Relaxed structures from a DFT study of Gd on Hf's site in HfO2 (P42/nmc)

They can include metastable forms and reference structures, such as a clean host or a free molecule. Learned potentials proposed many of the starting structures, and made any amorphous part.

A periodic cell (GdHf19O40, net moment 1 μB), relaxed in HSE06:
60
Lattice="3.5764 7.1528 -5.2019 3.5764 7.1528 5.2019 7.1528 -3.5764 -5.2019" pbc="T T T"
O 9.825 2.492 -8.103
O 8.131 4.451 -7.58
Hf 6.321 4.474 -6.545
Hf 9.84 4.536 -6.465
O 6.374 2.679 -5.524
O 9.814 2.743 -5.507
O 13.568 9.767 -5.485
O 6.218 6.245 -5.427
O 9.814 6.303 -5.449
O 8.075 0.901 -4.961
O 8.038 4.521 -4.968
O 7.977 8.042 -4.963
O 11.587 8.056 -4.995
O 4.704 4.432 -4.83
Hf 8.021 2.723 -3.966
Hf 8.032 -0.87 -3.918
Hf 8.004 6.287 -3.89
Hf 11.544 6.317 -3.873
Hf 4.425 6.376 -3.905
Hf 8.043 9.826 -3.935
Hf 11.613 9.792 -3.883
Hf 4.406 2.6 -3.761
O 6.227 -0.796 -2.862
O 6.281 2.648 -2.886
O 9.798 2.671 -2.908
O 9.824 6.098 -2.866
O 6.255 9.901 -2.871
O 9.834 9.983 -2.909
O 2.573 2.612 -2.834
O 6.215 6.198 -2.846
O 4.329 8.035 -2.464
O 8.201 8.034 -2.459
O 8.014 0.887 -2.388
O 11.54 8.024 -2.371
O 4.438 0.992 -2.303
O 4.442 4.302 -2.261
O 8.013 4.431 -2.347
O 8.068 11.731 -2.283
Hf 6.211 11.686 -1.446
Hf 2.649 0.892 -1.278
Hf 6.243 0.917 -1.341
Hf 6.236 4.448 -1.331
Hf 9.823 4.436 -1.336
Hf 2.655 4.492 -1.265
Gd 6.29 8.073 -1.281
Hf 9.825 8.041 -1.245
O 2.638 2.672 -0.258
O 6.196 2.694 -0.263
O 9.858 6.237 -0.276
O 6.577 10.137 -0.159
O 6.268 6.1 -0.135
O 0.893 0.928 0.224
O 8.181 4.38 0.237
O 4.319 4.483 0.319
O 8.125 8.013 0.304
O 4.492 8.121 0.279
Hf 8.063 6.168 1.256
Hf 4.531 6.272 1.344
O 6.343 6.248 2.381
O 4.467 7.903 2.87

A periodic cell (GdHf19O40, charge +1), relaxed in DD-RSH-CAM:
60
Lattice="3.5764 7.1528 -5.2019 3.5764 7.1528 5.2019 7.1528 -3.5764 -5.2019" pbc="T T T"
O 9.675 2.572 -7.98
O 8.048 4.472 -7.514
Hf 6.241 4.367 -6.491
Hf 9.825 4.406 -6.481
O 6.259 6.289 -5.456
O 6.286 2.597 -5.434
O 9.837 2.66 -5.405
O 9.809 6.202 -5.449
O 13.396 9.754 -5.414
O 8.084 8.01 -5.04
O 8.089 0.834 -4.904
O 4.583 4.441 -4.91
O 8.02 4.423 -4.923
O 11.531 7.991 -4.889
O 6.259 6.371 -4.04
Hf 8.032 -0.995 -3.919
Hf 4.583 2.62 -3.934
Hf 8.059 2.609 -3.918
Hf 4.168 6.232 -3.921
Hf 8.347 6.215 -3.926
Hf 7.986 9.726 -3.915
Hf 11.509 9.764 -3.851
Hf 11.785 6.233 -3.814
O 6.295 -0.882 -2.818
O 6.301 2.76 -2.796
O 9.781 2.891 -2.83
O 9.992 6.138 -2.794
O 6.241 9.849 -2.82
O 9.758 9.906 -2.792
O 2.843 2.767 -2.75
O 4.368 7.875 -2.461
O 8.156 7.899 -2.49
O 4.534 0.911 -2.398
O 8.076 0.965 -2.302
O 7.923 4.849 -2.252
O 11.609 7.981 -2.285
O 8.004 11.744 -2.283
O 4.596 4.814 -2.245
Hf 2.791 0.965 -1.356
Hf 6.288 0.835 -1.291
Hf 9.866 4.465 -1.307
Hf 9.832 7.949 -1.274
Hf 6.252 11.579 -1.268
Hf 6.275 4.377 -1.152
Hf 2.731 4.48 -1.238
Gd 6.253 8.046 -1.235
O 2.674 2.627 -0.201
O 6.245 2.621 -0.177
O 9.818 6.229 -0.211
O 6.253 6.115 -0.077
O 6.291 9.926 -0.089
O 0.767 0.856 0.195
O 4.397 4.399 0.329
O 8.098 4.376 0.303
O 4.435 8.043 0.314
O 8.112 8.004 0.271
Hf 8.053 6.183 1.335
Hf 4.507 6.243 1.368
O 6.303 6.249 2.474
O 4.588 8.06 2.867

A periodic cell (GdHf19O40, net moment 1 μB), relaxed in DD-RSH-CAM:
60
Lattice="3.5764 7.1528 -5.2019 3.5764 7.1528 5.2019 7.1528 -3.5764 -5.2019" pbc="T T T"
O 9.801 2.504 -8.08
O 8.107 4.496 -7.573
Hf 6.282 4.5 -6.498
Hf 9.806 4.523 -6.471
O 6.393 2.674 -5.553
O 9.769 2.737 -5.514
O 9.848 6.309 -5.491
O 13.537 9.787 -5.47
O 6.225 6.304 -5.436
O 8.095 0.945 -4.962
O 8.039 4.547 -4.971
O 8.038 8.074 -5.014
O 11.522 8.126 -4.978
O 4.635 4.384 -4.947
O 4.423 8.027 -4.56
Hf 8.033 2.76 -3.958
Hf 8.065 -0.748 -3.865
Hf 4.406 2.632 -3.876
Hf 4.453 6.075 -3.877
Hf 8.042 6.322 -3.911
Hf 11.611 6.351 -3.944
Hf 8.071 9.844 -3.937
Hf 11.634 9.853 -3.895
O 6.249 -0.764 -2.878
O 6.253 2.642 -2.925
O 9.809 2.708 -2.902
O 9.844 6.058 -2.916
O 6.252 6.167 -2.86
O 6.302 9.918 -2.866
O 9.847 9.974 -2.92
O 2.627 2.601 -2.841
O 4.32 8.041 -2.454
O 8.209 8.018 -2.49
O 4.48 0.947 -2.384
O 8.077 0.899 -2.359
O 7.992 4.404 -2.358
O 11.559 7.986 -2.378
O 4.433 4.402 -2.346
O 8.073 11.714 -2.328
Hf 6.276 0.945 -1.352
Hf 2.771 0.897 -1.327
Hf 9.758 4.443 -1.35
Hf 2.623 4.487 -1.262
Hf 6.224 4.477 -1.348
Gd 6.268 8.041 -1.297
Hf 9.844 8.033 -1.285
Hf 6.288 11.642 -1.345
O 2.56 2.637 -0.258
O 6.184 2.743 -0.299
O 9.944 6.243 -0.299
O 6.261 6.089 -0.132
O 6.244 9.997 -0.144
O 8.193 4.436 0.24
O 8.131 8.034 0.246
O 4.292 4.481 0.273
O 4.433 8.056 0.362
Hf 8.069 6.222 1.277
Hf 4.509 6.249 1.371
O 6.333 6.272 2.373
O 4.487 7.866 3.125

A periodic cell (GdHf19O40, charge -1), relaxed in DD-RSH-CAM:
60
Lattice="3.5764 7.1528 -5.2019 3.5764 7.1528 5.2019 7.1528 -3.5764 -5.2019" pbc="T T T"
O 9.811 2.544 -8.092
O 8.104 4.518 -7.531
Hf 6.288 4.479 -6.476
Hf 9.836 4.478 -6.468
O 6.318 2.664 -5.5
O 9.78 2.697 -5.499
O 6.313 6.286 -5.463
O 9.787 6.27 -5.505
O 13.461 9.779 -5.477
O 8.054 8.076 -4.977
O 8.074 0.885 -4.914
O 4.618 4.468 -4.904
O 8.021 4.476 -4.915
O 11.489 8.069 -4.916
Hf 8.042 -0.933 -3.931
Hf 4.437 2.686 -3.877
Hf 8.049 2.68 -3.9
Hf 4.448 6.254 -3.912
Hf 8.054 6.294 -3.931
Hf 11.625 6.279 -3.892
Hf 8.072 9.834 -3.911
Hf 11.625 9.833 -3.905
O 6.262 -0.741 -2.906
O 6.251 2.652 -2.892
O 9.847 2.712 -2.892
O 9.835 6.107 -2.905
O 6.257 6.197 -2.888
O 6.264 9.895 -2.888
O 9.863 9.971 -2.89
O 2.656 2.689 -2.831
O 4.313 8.047 -2.464
O 8.208 8.045 -2.466
O 4.443 0.944 -2.344
O 8.069 0.955 -2.305
O 4.46 4.421 -2.304
O 8.031 4.408 -2.306
O 11.571 7.996 -2.328
O 8.063 11.673 -2.304
Hf 2.685 0.892 -1.302
Hf 6.252 0.918 -1.333
Hf 9.848 4.442 -1.332
Hf 2.659 4.458 -1.275
Hf 6.251 4.467 -1.337
Gd 6.261 8.045 -1.305
Hf 9.84 8.035 -1.267
Hf 6.274 11.622 -1.336
O 2.633 2.652 -0.262
O 6.216 2.734 -0.275
O 9.89 6.243 -0.303
O 6.261 6.1 -0.14
O 6.261 9.989 -0.14
O 0.89 0.861 0.227
O 8.185 4.445 0.286
O 4.325 4.469 0.298
O 4.412 8.048 0.283
O 8.109 8.041 0.282
Hf 4.508 6.249 1.326
Hf 8.049 6.234 1.309
O 6.29 6.252 2.372
O 4.503 7.998 2.859

A periodic cell (GdHf19O40, net moment 1 μB), relaxed in DD-RSH-CAM:
60
Lattice="3.5764 7.1528 -5.2019 3.5764 7.1528 5.2019 7.1528 -3.5764 -5.2019" pbc="T T T"
O 9.827 2.494 -8.108
O 8.131 4.454 -7.579
Hf 6.328 4.478 -6.551
Hf 9.836 4.533 -6.463
O 6.376 2.684 -5.533
O 9.808 2.741 -5.511
O 9.813 6.304 -5.457
O 13.58 9.762 -5.488
O 6.221 6.249 -5.434
O 8.073 0.903 -4.96
O 8.038 4.522 -4.965
O 7.978 8.045 -4.96
O 11.58 8.057 -4.991
O 4.729 4.434 -4.804
Hf 8.018 2.723 -3.966
Hf 8.029 -0.864 -3.921
Hf 8.006 6.289 -3.892
Hf 11.546 6.315 -3.875
Hf 4.426 6.395 -3.9
Hf 8.045 9.826 -3.936
Hf 11.616 9.791 -3.884
Hf 4.394 2.59 -3.759
O 6.224 -0.795 -2.868
O 6.275 2.647 -2.893
O 9.794 2.667 -2.909
O 9.826 6.095 -2.873
O 6.215 6.197 -2.854
O 6.254 9.907 -2.879
O 9.838 9.988 -2.917
O 2.569 2.608 -2.833
O 4.322 8.039 -2.463
O 8.208 8.034 -2.458
O 8.011 0.886 -2.385
O 11.543 8.024 -2.369
O 4.435 0.993 -2.301
O 4.44 4.299 -2.257
O 8.013 4.429 -2.344
O 8.069 11.731 -2.268
Hf 6.208 11.678 -1.443
Hf 2.648 0.891 -1.274
Hf 6.241 0.917 -1.343
Hf 6.234 4.447 -1.335
Hf 9.824 4.434 -1.337
Hf 2.656 4.491 -1.265
Gd 6.291 8.08 -1.275
Hf 9.829 8.043 -1.247
O 2.637 2.673 -0.261
O 6.195 2.695 -0.27
O 9.858 6.237 -0.283
O 6.577 10.141 -0.156
O 6.267 6.093 -0.136
O 0.893 0.935 0.227
O 8.186 4.377 0.239
O 4.317 4.482 0.325
O 8.13 8.01 0.309
O 4.48 8.113 0.287
Hf 8.064 6.164 1.252
Hf 4.527 6.267 1.35
O 6.344 6.246 2.376
O 4.467 7.898 2.876
